Y3Al2InN6 (P3m1)

This crystal was modelled from ScAlN2 (P3m1; itself made from AlN by substitution) by replacing Sc by Ga, then replacing Ga by Y, then replacing 33.3% of the Al by In in an ordered pattern.

Method
Structure relaxed by PBEsol in the program GPAW. Also run on that structure: the hybrid HSE06 (VASP). Relaxed separately: the machine-learned potential SevenNet-0.

Computing times, on virtual CPUs of a shared server
Method | k-points | One run
PBEsol (GPAW) | 9×9×2 | 6.2 min on 2 CPUs
r2SCAN (VASP) | 9×9×2 | not given
HSE06 (VASP) | 5×5×1 | not given
SevenNet-0 | n/a | under 1 s on 1 CPU
One run is the wall time to compute the 12-atom cell from scratch, at fixed geometry with those k-points, plus any analysis of its bands, orbitals and charges, which differs between methods.

Structure
{"space_group": "P3m1 (No. 156)", "abc_angstrom": [3.559, 3.559, 16.256], "angles": [90, 90, 120], "sites": [["N", "1b", 0.3333, 0.6667, 0.2832], ["N", "1a", 0, 0, 0.1009], ["N", "1b", 0.3333, 0.6667, 0.6394], ["N", "1a", 0, 0, 0.4568], ["N", "1b", 0.3333, 0.6667, 0.9664], ["N", "1a", 0, 0, 0.8274], ["In", "1a", 0, 0, 0.3232], ["Al", "1b", 0.3333, 0.6667, 0.8526], ["Al", "1a", 0, 0, 0.9863], ["Y", "1b", 0.3333, 0.6667, 0.1409], ["Y", "1b", 0.3333, 0.6667, 0.4981], ["Y", "1a", 0, 0, 0.685]]}

Properties
Method | Band gap (eV) | Formation energy (eV/atom) | Volume per atom (Å³) | Bulk modulus (GPa)
PBEsol | 1.27 | −1.125 | 14.86 | n/a
HSE06 | 2.23 | n/a | n/a | n/a
SevenNet-0 | n/a | −1.065 | 15.53 | 117

In PBEsol the gap is direct; the valence edge is mainly N p.

Stability
At 0 K, SevenNet-0 finds no imaginary vibration in a supercell of 48 atoms. Its PBEsol energy of mixing from YAlN2 and YInN2 in the P3m1 structure is +14 meV/atom.